Relaxed structures: Si8C7Ge

Hydrostatic pressure was applied to Si8C7Ge. The atoms and the lattice relaxed at each pressure.

Si8C7Ge (P3m1), unstable to distortion according to a learned potential, relaxed in rev-vdW-DF2 (VASP):
{"group": "P3m1", "cell": {"a": 3.067, "c": 23.42}, "sites": [["C", "1a", 0, 0, 0.0608], ["C", "1a", 0, 0, 0.6274], ["C", "1a", 0, 0, 0.8441], ["C", "1c", "2/3", "1/3", 0.1694], ["C", "1c", "2/3", "1/3", 0.519], ["C", "1c", "2/3", "1/3", 0.7357], ["C", "1c", "2/3", "1/3", 0.9524], ["Ge", "1a", 0, 0, 0.3038], ["Si", "1a", 0, 0, 0.1969], ["Si", "1a", 0, 0, 0.5462], ["Si", "1a", 0, 0, 0.763], ["Si", "1a", 0, 0, 0.9797], ["Si", "1c", "2/3", "1/3", 0.0881], ["Si", "1c", "2/3", "1/3", 0.4375], ["Si", "1c", "2/3", "1/3", 0.6546], ["Si", "1c", "2/3", "1/3", 0.8713]]}

Si8C7Ge (P3m1), at 1 GPa, relaxed in rev-vdW-DF2 (VASP):
{"group": "P3m1", "cell": {"a": 3.061, "c": 23.314}, "sites": [["C", "1a", 0, 0, 0.0615], ["C", "1a", 0, 0, 0.6267], ["C", "1a", 0, 0, 0.844], ["C", "1c", "2/3", "1/3", 0.1704], ["C", "1c", "2/3", "1/3", 0.5179], ["C", "1c", "2/3", "1/3", 0.7353], ["C", "1c", "2/3", "1/3", 0.9527], ["Ge", "1a", 0, 0, 0.3051], ["Si", "1a", 0, 0, 0.198], ["Si", "1a", 0, 0, 0.5452], ["Si", "1a", 0, 0, 0.7627], ["Si", "1a", 0, 0, 0.9801], ["Si", "1c", "2/3", "1/3", 0.0889], ["Si", "1c", "2/3", "1/3", 0.4363], ["Si", "1c", "2/3", "1/3", 0.654], ["Si", "1c", "2/3", "1/3", 0.8714]]}

Si8C7Ge (P3m1), at 2 GPa, relaxed in rev-vdW-DF2 (VASP):
{"group": "P3m1", "cell": {"a": 3.055, "c": 23.206}, "sites": [["C", "1a", 0, 0, 0.0621], ["C", "1a", 0, 0, 0.6259], ["C", "1a", 0, 0, 0.844], ["C", "1c", "2/3", "1/3", 0.1714], ["C", "1c", "2/3", "1/3", 0.5168], ["C", "1c", "2/3", "1/3", 0.7349], ["C", "1c", "2/3", "1/3", 0.953], ["Ge", "1a", 0, 0, 0.3064], ["Si", "1a", 0, 0, 0.1991], ["Si", "1a", 0, 0, 0.5442], ["Si", "1a", 0, 0, 0.7624], ["Si", "1a", 0, 0, 0.9805], ["Si", "1c", "2/3", "1/3", 0.0896], ["Si", "1c", "2/3", "1/3", 0.4349], ["Si", "1c", "2/3", "1/3", 0.6533], ["Si", "1c", "2/3", "1/3", 0.8714]]}

Si8C7Ge (P3m1), at 4 GPa, relaxed in rev-vdW-DF2 (VASP):
{"group": "P3m1", "cell": {"a": 3.045, "c": 22.96}, "sites": [["C", "1a", 0, 0, 0.0637], ["C", "1a", 0, 0, 0.6241], ["C", "1a", 0, 0, 0.8438], ["C", "1c", "2/3", "1/3", 0.1738], ["C", "1c", "2/3", "1/3", 0.5142], ["C", "1c", "2/3", "1/3", 0.7339], ["C", "1c", "2/3", "1/3", 0.9538], ["Ge", "1a", 0, 0, 0.31], ["Si", "1a", 0, 0, 0.2018], ["Si", "1a", 0, 0, 0.5417], ["Si", "1a", 0, 0, 0.7616], ["Si", "1a", 0, 0, 0.9815], ["Si", "1c", "2/3", "1/3", 0.0914], ["Si", "1c", "2/3", "1/3", 0.4315], ["Si", "1c", "2/3", "1/3", 0.6517], ["Si", "1c", "2/3", "1/3", 0.8715]]}
